Computed properties of Fe2Mn2Ni (I4mm)

Fe2Mn2Ni was built from Fe2Co2Ni (I4mm; itself made from Fe by substitution) by replacing Co by Mn.

PBEsol: plane-wave DFT (VASP), gave the structure
PET-OMat-S: machine-learned potential, relaxed for itself

Computing times, on virtual CPUs of a shared server
Method | k-points | One run
PBEsol (VASP) | 13×13×13 | 3 min on 4 CPUs
PET-OMat-S | n/a | under 1 s on 1 CPU
One run is the wall time to compute the 5-atom cell from scratch, at fixed geometry with those k-points, plus any analysis of its bands, orbitals and charges, which differs between methods.

The density of states is a broadened average over interpolated bands, and can be 20% or more from the value at the Fermi level itself. The formation energy's elemental references include antiferromagnetic fcc Mn. Bulk Fe2Mn2Ni was computed with parallel spins. At its relaxed geometry under PBEsol, the lower of two antiparallel starts ends about 40 meV per magnetic atom lower, so the moment, gap and stability given are not the ground state's.

The crystal is tetragonal (I4mm). Its primitive cell in POSCAR format:
Fe2Mn2Ni
1.0
1.9768 0 1.9768
1.9768 0 -1.9768
0 7.0112 1.9768
Fe Mn Ni
2 2 1
Direct
0.7979 0.2021 0.4041
0.2012 0.7988 0.5977
0.003 0.997 0.994
0.5985 0.4015 0.803
0.3994 0.6006 0.2012

At 0 K, PET-OMat-S finds no imaginary vibration in a supercell of 80 atoms. In PBEsol it is unstable against its elements.

Property | PBEsol | PET-OMat-S
Formation energy (eV/atom) | 0.102 | 0.054
Spin moment per atom (μB) | 1.54 | n/a
Volume per atom (Å³) | 10.96 | 11.48
Bulk modulus (GPa) | n/a | 125
Density of states at E_F (states/eV per atom) | 1.53 | n/a

It has no band gap in PBEsol, and the states at the Fermi level are mainly Mn d and Fe d.